Relaxed structures: Sc3BC3

One point defect at a time was put into Sc3BC3: B vacancy; C vacancy (next to 6 Sc); Sc vacancy (6-fold site). The perfect cell has 28 atoms. Its lattice was held, and the atoms relaxed.

A neutral B vacancy in Sc3BC3 (P4/mmm), 28-atom cell, relaxed in r2SCAN:
27
Lattice="4.7206 -4.7206 0 -4.7206 -4.7206 0 -4.7206 0 -7.7431" pbc="T T T"
C -4.723 -0.498 -7.742
C -0.003 -4.708 -6.514
C -4.723 -4.706 -6.365
C -2.392 -7.088 -6.319
C -2.333 -2.368 -6.319
Sc -4.723 -7.043 -6.085
Sc -7.064 -4.72 -6.117
Sc -2.382 -4.72 -6.117
Sc -4.723 -2.374 -6.144
Sc -4.723 -4.693 -4.04
Sc -2.364 -7.058 -3.914
C -4.723 -7.018 -3.885
C -7.079 -4.701 -3.922
C -2.367 -4.701 -3.922
Sc -0.003 -4.697 -3.939
C -4.723 -2.348 -3.903
Sc -2.362 -2.337 -3.914
Sc -0.003 -6.976 -1.754
Sc -2.29 -4.703 -1.744
Sc 2.285 -4.703 -1.744
Sc -0.003 -2.336 -1.66
C -2.321 -7.091 -1.504
C -0.003 -4.689 -1.539
C -2.404 -2.37 -1.504
B -0.003 -4.695 -0.074
B -2.357 -7.078 -0.034
B -2.369 -2.357 -0.034

A neutral B vacancy in Sc3BC3 (P4/mmm), 28-atom cell, relaxed in PBEsol:
27
Lattice="4.6671 -4.6671 0 -4.6671 -4.6671 0 -4.6671 0 -7.6888" pbc="T T T"
C -0.002 -4.662 -6.425
C -2.36 -7.01 -6.262
C -4.67 -4.658 -6.303
C -2.312 -2.343 -6.262
Sc -4.67 -6.966 -6.066
Sc -6.984 -4.669 -6.09
Sc -2.355 -4.669 -6.09
Sc -4.67 -2.353 -6.108
Sc -4.67 -4.641 -4.012
Sc -2.336 -6.98 -3.888
C -4.67 -6.942 -3.862
C -6.993 -4.651 -3.888
C -2.347 -4.651 -3.888
Sc -0.003 -4.644 -3.918
C -4.67 -2.324 -3.878
Sc -2.336 -2.313 -3.888
Sc -0.003 -6.899 -1.723
Sc -2.271 -4.652 -1.71
Sc 2.266 -4.652 -1.71
Sc -0.003 -2.32 -1.648
C -2.303 -7.008 -1.518
C -0.003 -4.638 -1.549
C -2.369 -2.341 -1.518
B -0.003 -4.645 -0.076
B -2.34 -6.994 -0.04
B -2.332 -2.327 -0.04
C -0.002 -0.43 0

A neutral C vacancy (next to 6 Sc) in Sc3BC3 (P4/mmm), 28-atom cell, relaxed in r2SCAN:
{"group": "I4/mmm", "cell": {"a": 6.676, "c": 15.486}, "sites": [["B", "8f", 0.25, 0.25, 0.25], ["C", "2b", 0, 0, 0.5], ["C", "4c", 0, 0.5, 0], ["C", "16m", 0.2484, 0.2484, 0.1552], ["Sc", "4e", 0, 0, 0.1472], ["Sc", "4e", 0, 0, 0.357], ["Sc", "8g", 0, 0.5, 0.1406], ["Sc", "8h", 0.2405, 0.2405, 0.5]]}

A neutral C vacancy (next to 6 Sc) in Sc3BC3 (P4/mmm), 28-atom cell, relaxed in PBEsol:
{"group": "I4/mmm", "cell": {"a": 6.6, "c": 15.378}, "sites": [["B", "8f", 0.25, 0.25, 0.25], ["C", "2b", 0, 0, 0.5], ["C", "4c", 0, 0.5, 0], ["C", "16m", 0.2485, 0.2485, 0.154], ["Sc", "4e", 0, 0, 0.1481], ["Sc", "4e", 0, 0, 0.3566], ["Sc", "8g", 0, 0.5, 0.1416], ["Sc", "8h", 0.2413, 0.2413, 0.5]]}

A neutral Sc vacancy (6-fold site) in Sc3BC3 (P4/mmm), 28-atom cell, relaxed in r2SCAN:
{"group": "I4/mmm", "cell": {"a": 6.676, "c": 15.486}, "sites": [["B", "4d", 0, 0.5, 0.25], ["B", "4e", 0, 0, 0.2397], ["C", "4e", 0, 0, 0.1471], ["C", "4e", 0, 0, 0.3318], ["C", "8g", 0, 0.5, 0.1563], ["C", "8h", 0.2393, 0.2393, 0], ["Sc", "2a", 0, 0, 0], ["Sc", "4c", 0, 0.5, 0], ["Sc", "16m", 0.2458, 0.2458, 0.3616]]}

A neutral Sc vacancy (6-fold site) in Sc3BC3 (P4/mmm), 28-atom cell, relaxed in PBEsol:
{"group": "I4/mmm", "cell": {"a": 6.6, "c": 15.378}, "sites": [["B", "4d", 0, 0.5, 0.25], ["B", "4e", 0, 0, 0.2397], ["C", "4e", 0, 0, 0.146], ["C", "4e", 0, 0, 0.3328], ["C", "8g", 0, 0.5, 0.1552], ["C", "8h", 0.2396, 0.2396, 0], ["Sc", "2a", 0, 0, 0], ["Sc", "4c", 0, 0.5, 0], ["Sc", "16m", 0.2464, 0.2464, 0.3606]]}
